Relaxed structures: Ni3Cu2

Films of Ni3Cu2 with (10-11) faces were cut to different thicknesses. Each has the bulk's composition, and bare surfaces. Indices refer to the conventional cell of the ordered crystal (R-3m). On the cubic axes of the simpler crystal in which Ni and Cu aren't told apart, (10-11) is of the type {733}. The in-plane lattice was held at the bulk's, and all atoms relaxed.

The (10-11) surface of Ni3Cu2 (R-3m), 4.3 Å film, spin-polarized, relaxed in PBEsol:
10
Lattice="2.471 0 0 -1.2355 10.1545 0 0 0 16.8362" pbc="T T F"
Ni 1.235 8.17 6.712
Cu 0 3.943 7.019
Ni 0 10.048 7.401
Cu 1.235 5.96 7.678
Ni 0 1.818 8.122
Ni 0 7.886 8.715
Cu 1.235 3.743 9.159
Ni 1.235 9.81 9.435
Cu 0 5.76 9.817
Ni 1.235 1.534 10.124

The (10-11) surface of Ni3Cu2 (R-3m), 4.3 Å film, spin-polarized, relaxed in r2SCAN:
10
Lattice="2.4817 0 0 -1.2408 10.1982 0 0 0 16.8362" pbc="T T F"
Ni 1.241 8.191 6.664
Cu 0 3.941 7.019
Ni 0 10.074 7.38
Cu 1.241 5.968 7.671
Ni 0 1.816 8.16
Ni 0 7.929 8.676
Cu 1.241 3.777 9.165
Ni 1.241 9.869 9.456
Cu 0 5.804 9.817
Ni 1.241 1.554 10.173

The (10-11) surface of Ni3Cu2 (R-3m), 6.4 Å film, spin-polarized, relaxed in PBEsol:
15
Lattice="2.471 0 0 -1.2355 10.1545 0 0 0 18.9709" pbc="T T F"
Ni 1.235 8.164 6.702
Cu 0 3.923 6.96
Ni 0 10.041 7.434
Cu 1.235 5.94 7.695
Ni 0 1.803 8.152
Ni 0 7.882 8.708
Cu 1.235 3.779 9.057
Ni 1.235 9.854 9.485
Cu 0 5.774 9.913
Ni 1.235 1.671 10.263
Ni 1.235 7.751 10.818
Cu 0 3.613 11.276
Ni 0 9.667 11.536
Cu 1.235 5.63 12.011
Ni 0 1.389 12.269

The (10-11) surface of Ni3Cu2 (R-3m), 6.4 Å film, spin-polarized, relaxed in r2SCAN (doubtful):
15
Lattice="2.4817 0 0 -1.2408 10.1982 0 0 0 18.9709" pbc="T T F"
Ni 1.241 8.185 6.663
Cu 0 3.926 6.945
Ni 0 10.077 7.406
Cu 1.241 5.94 7.692
Ni 0 1.785 8.165
Ni 0 7.911 8.675
Cu 1.241 3.788 9.051
Ni 1.241 9.896 9.485
Cu 0 5.806 9.92
Ni 1.241 1.684 10.296
Ni 1.241 7.81 10.806
Cu 0 3.654 11.278
Ni 0 9.716 11.565
Cu 1.241 5.669 12.026
Ni 0 1.409 12.307

The (10-11) surface of Ni3Cu2 (R-3m), 8.5 Å film, spin-polarized, relaxed in PBEsol:
20
Lattice="2.471 0 0 -1.2355 10.1545 0 0 0 21.1055" pbc="T T F"
Ni 1.235 8.167 6.683
Cu 0 3.909 6.952
Ni 0 10.031 7.442
Cu 1.235 5.94 7.678
Ni 0 1.786 8.179
Ni 0 7.885 8.688
Cu 1.235 3.771 9.04
Ni 1.235 9.854 9.511
Cu 0 5.778 9.904
Ni 1.235 1.646 10.299
Ni 1.235 7.757 10.807
Cu 0 3.625 11.201
Ni 0 9.703 11.595
Cu 1.235 5.632 12.065
Ni 0 1.518 12.417
Ni 0 7.617 12.927
Cu 1.235 3.463 13.427
Ni 1.235 9.526 13.664
Cu 0 5.494 14.153
Ni 1.235 1.236 14.422

The (10-11) surface of Ni3Cu2 (R-3m), 8.5 Å film, spin-polarized, relaxed in r2SCAN:
20
Lattice="2.4817 0 0 -1.2408 10.1982 0 0 0 21.1055" pbc="T T F"
Ni 1.241 8.187 6.641
Cu 0 3.908 6.942
Ni 0 10.067 7.404
Cu 1.241 5.944 7.67
Ni 0 1.773 8.183
Ni 0 7.925 8.653
Cu 1.241 3.778 9.037
Ni 1.241 9.903 9.506
Cu 0 5.802 9.899
Ni 1.241 1.644 10.316
Ni 1.241 7.8 10.79
Cu 0 3.642 11.206
Ni 0 9.739 11.599
Cu 1.241 5.666 12.068
Ni 0 1.519 12.452
Ni 0 7.67 12.922
Cu 1.241 3.499 13.436
Ni 1.241 9.575 13.701
Cu 0 5.536 14.163
Ni 1.241 1.256 14.465
